Relaxed structures: GaAlN2

Hydrostatic pressure was applied to GaAlN2. The atoms and the lattice relaxed at each pressure.

GaAlN2 (P4/nmm), relaxed in rVV10 (Quantum ESPRESSO):
{"group": "P4/nmm", "origin": 2, "cell": {"a": 2.97, "c": 8.438}, "sites": [["Al", "2c", 0.25, 0.25, 0.3786], ["Ga", "2c", 0.25, 0.25, 0.8714], ["N", "2c", 0.25, 0.25, 0.1319], ["N", "2c", 0.25, 0.25, 0.6192]]}

GaAlN2 (P4/nmm), relaxed in r2SCAN+D3(BJ) (GPAW):
{"group": "P4/nmm", "origin": 2, "cell": {"a": 2.923, "c": 8.264}, "sites": [["Al", "2c", 0.25, 0.25, 0.3785], ["Ga", "2c", 0.25, 0.25, 0.8721], ["N", "2c", 0.25, 0.25, 0.1311], ["N", "2c", 0.25, 0.25, 0.6195]]}

GaAlN2 (P4/nmm), at 2 GPa, relaxed in r2SCAN (VASP):
{"group": "P4/nmm", "origin": 2, "cell": {"a": 2.914, "c": 8.266}, "sites": [["Al", "2c", 0.25, 0.25, 0.3787], ["Ga", "2c", 0.25, 0.25, 0.8713], ["N", "2c", 0.25, 0.25, 0.1314], ["N", "2c", 0.25, 0.25, 0.6194]]}

GaAlN2 (P4/nmm), at 2 GPa, relaxed in PBEsol (VASP):
{"group": "P4/nmm", "origin": 2, "cell": {"a": 2.916, "c": 8.274}, "sites": [["Al", "2c", 0.25, 0.25, 0.3782], ["Ga", "2c", 0.25, 0.25, 0.8718], ["N", "2c", 0.25, 0.25, 0.1309], ["N", "2c", 0.25, 0.25, 0.6198]]}

GaAlN2 (P4/nmm), at 2 GPa, relaxed in rVV10 (Quantum ESPRESSO):
{"group": "P4/nmm", "origin": 2, "cell": {"a": 2.962, "c": 8.41}, "sites": [["Al", "2c", 0.25, 0.25, 0.3786], ["Ga", "2c", 0.25, 0.25, 0.8715], ["N", "2c", 0.25, 0.25, 0.1318], ["N", "2c", 0.25, 0.25, 0.6193]]}

GaAlN2 (P4/nmm), at 2 GPa, relaxed in r2SCAN+D3(BJ) (GPAW):
{"group": "P4/nmm", "origin": 2, "cell": {"a": 2.916, "c": 8.244}, "sites": [["Al", "2c", 0.25, 0.25, 0.3784], ["Ga", "2c", 0.25, 0.25, 0.8721], ["N", "2c", 0.25, 0.25, 0.1311], ["N", "2c", 0.25, 0.25, 0.6195]]}

GaAlN2 (P4/nmm), at 4 GPa, relaxed in r2SCAN (VASP):
{"group": "P4/nmm", "origin": 2, "cell": {"a": 2.907, "c": 8.245}, "sites": [["Al", "2c", 0.25, 0.25, 0.3787], ["Ga", "2c", 0.25, 0.25, 0.8714], ["N", "2c", 0.25, 0.25, 0.1313], ["N", "2c", 0.25, 0.25, 0.6194]]}

GaAlN2 (P4/nmm), at 4 GPa, relaxed in PBEsol (VASP):
{"group": "P4/nmm", "origin": 2, "cell": {"a": 2.909, "c": 8.252}, "sites": [["Al", "2c", 0.25, 0.25, 0.3782], ["Ga", "2c", 0.25, 0.25, 0.8718], ["N", "2c", 0.25, 0.25, 0.1309], ["N", "2c", 0.25, 0.25, 0.6198]]}

GaAlN2 (P4/nmm), at 4 GPa, relaxed in rVV10 (Quantum ESPRESSO):
{"group": "P4/nmm", "origin": 2, "cell": {"a": 2.953, "c": 8.384}, "sites": [["Al", "2c", 0.25, 0.25, 0.3785], ["Ga", "2c", 0.25, 0.25, 0.8717], ["N", "2c", 0.25, 0.25, 0.1317], ["N", "2c", 0.25, 0.25, 0.6193]]}

GaAlN2 (P4/nmm), at 4 GPa, relaxed in r2SCAN+D3(BJ) (GPAW):
{"group": "P4/nmm", "origin": 2, "cell": {"a": 2.909, "c": 8.224}, "sites": [["Al", "2c", 0.25, 0.25, 0.3784], ["Ga", "2c", 0.25, 0.25, 0.8722], ["N", "2c", 0.25, 0.25, 0.1311], ["N", "2c", 0.25, 0.25, 0.6195]]}

GaAlN2 (P4/nmm), at 8 GPa, relaxed in r2SCAN (VASP):
{"group": "P4/nmm", "origin": 2, "cell": {"a": 2.894, "c": 8.205}, "sites": [["Al", "2c", 0.25, 0.25, 0.3786], ["Ga", "2c", 0.25, 0.25, 0.8715], ["N", "2c", 0.25, 0.25, 0.1312], ["N", "2c", 0.25, 0.25, 0.6195]]}

GaAlN2 (P4/nmm), at 8 GPa, relaxed in PBEsol (VASP):
{"group": "P4/nmm", "origin": 2, "cell": {"a": 2.895, "c": 8.21}, "sites": [["Al", "2c", 0.25, 0.25, 0.3781], ["Ga", "2c", 0.25, 0.25, 0.8719], ["N", "2c", 0.25, 0.25, 0.1308], ["N", "2c", 0.25, 0.25, 0.6199]]}

GaAlN2 (P4/nmm), at 8 GPa, relaxed in rVV10 (Quantum ESPRESSO):
{"group": "P4/nmm", "origin": 2, "cell": {"a": 2.937, "c": 8.334}, "sites": [["Al", "2c", 0.25, 0.25, 0.3784], ["Ga", "2c", 0.25, 0.25, 0.8718], ["N", "2c", 0.25, 0.25, 0.1316], ["N", "2c", 0.25, 0.25, 0.6194]]}

GaAlN2 (P4/nmm), at 8 GPa, relaxed in r2SCAN+D3(BJ) (GPAW):
{"group": "P4/nmm", "origin": 2, "cell": {"a": 2.897, "c": 8.187}, "sites": [["Al", "2c", 0.25, 0.25, 0.3784], ["Ga", "2c", 0.25, 0.25, 0.8722], ["N", "2c", 0.25, 0.25, 0.1311], ["N", "2c", 0.25, 0.25, 0.6195]]}
